Relaxed structures: ZnO

In ZnO, one Zn atom in 16 was replaced by Li, Ga or Au. All runs used one cell of 32 atoms, in which the atoms and the lattice relaxed.

Ga substituting for Zn in ZnO (Fm-3m), 1 in 16, relaxed in PBEsol (VASP):
{"group": "Im-3m", "cell": {"a": 8.584}, "sites": [["Ga", "2a", 0, 0, 0], ["O", "8c", 0.25, 0.25, 0.25], ["O", "12d", 0, 0.25, 0.5], ["O", "12e", 0, 0, 0.2377], ["Zn", "6b", 0, 0, 0.5], ["Zn", "24h", 0, 0.251, 0.251]]}

Au substituting for Zn in ZnO (Fm-3m), 1 in 16, spin-polarized, relaxed in PBEsol (VASP):
{"group": "Fmm2", "cell": {"a": 8.862, "b": 12.045, "c": 12.045}, "sites": [["Au", "4a", 0, 0, 0.001], ["O", "8b", 0.25, 0.25, 0.001], ["O", "8b", 0.25, 0.25, 0.251], ["O", "8c", 0, 0.1277, 0.8732], ["O", "8c", 0, 0.1277, 0.1286], ["O", "8c", 0, 0.13, 0.631], ["O", "8c", 0, 0.1301, 0.3709], ["O", "8d", 0.2168, 0, 0.5008], ["O", "8d", 0.2499, 0, 0.2508], ["Zn", "4a", 0, 0, 0.2537], ["Zn", "4a", 0, 0, 0.5011], ["Zn", "4a", 0, 0, 0.7482], ["Zn", "8c", 0, 0.2472, 0.5009], ["Zn", "8c", 0, 0.25, 0.7509], ["Zn", "16e", 0.2466, 0.1251, 0.3758], ["Zn", "16e", 0.2467, 0.1251, 0.626]]}
